Computed properties of ScTeSe (Cm)

ScTeSe was derived from ScTe2 (Immm) by replacing 50% of the Te by Se in an ordered pattern.

How was it computed?
Structure relaxed by PBEsol in our DFT code. Relaxed separately: the hybrid HSE06 (our DFT code) and the machine-learned potential PET-MAD-S 1.6.

Computing times, on virtual CPUs of a shared AMD EPYC server
Method | k-points | One run
PBEsol (our DFT code) | 11×8×6 | 2 min on 1 CPU
r2SCAN (our DFT code) | 11×8×6 | 84 s on 2 CPUs
HSE06 (our DFT code) | 10×8×6 | 2.9 min on 8 CPUs
HSE06 (VASP) | 10×8×6 | not given
PET-MAD-S 1.6 | n/a | under 1 s on 1 CPU
One run is the wall time to compute the 6-atom cell from scratch, at fixed geometry with those k-points, plus any analysis of its bands, orbitals and charges, which differs between methods. HSE06 (VASP) takes its exact exchange from every second k-point along each axis.

HSE06 tends to make a metal's bands too wide and its moments too large, so a GGA is often nearer to measurement. The density of states is a broadened average over interpolated bands, and can be 20% or more from the value at the Fermi level itself.

Where are the atoms?
data_ScTeSe
_symmetry_space_group_name_H-M 'Cm'
_symmetry_Int_Tables_number 8
_cell_length_a 14.27
_cell_length_b 3.767
_cell_length_c 5.638
_cell_angle_alpha 90
_cell_angle_beta 113.05
_cell_angle_gamma 90
loop_
_atom_site_label
_atom_site_fract_x
_atom_site_fract_y
_atom_site_fract_z
Sc1 0.63 0 0.6115
Sc2 0.3607 0 0.3558
Te1 0.0019 0 0.7649
Se1 0 0 0.2645
Te2 0.2916 0 0.7895
Se2 0.7158 0 0.2138

What does the calculation predict?
Property | Method and value
Formation energy (eV/atom) | PBEsol gives −1.188, HSE06 gives −1.297, PET-MAD-S 1.6 gives −1.318
Volume per atom (Å³) | PBEsol gives 23.24, HSE06 gives 24.26, PET-MAD-S 1.6 gives 24.41
Bulk modulus (GPa) | PBEsol gives 62, PET-MAD-S 1.6 gives 51
Density of states at E_F (states/eV per atom) | PBEsol gives 0.35, HSE06 gives 0.24
Shear modulus (GPa) | PBEsol gives 31, PET-MAD-S 1.6 gives 22
Debye temperature from elasticity (K) | PBEsol gives 263, PET-MAD-S 1.6 gives 224

It has no band gap in PBEsol, and the states at the Fermi level are mainly Te p, Se p and Sc d. It has none in HSE06 either.

What is known of its stability?
At 0 K, PBEsol finds no imaginary vibration at the zone centre, though r2SCAN in our DFT code finds almost no stiffness against one strain.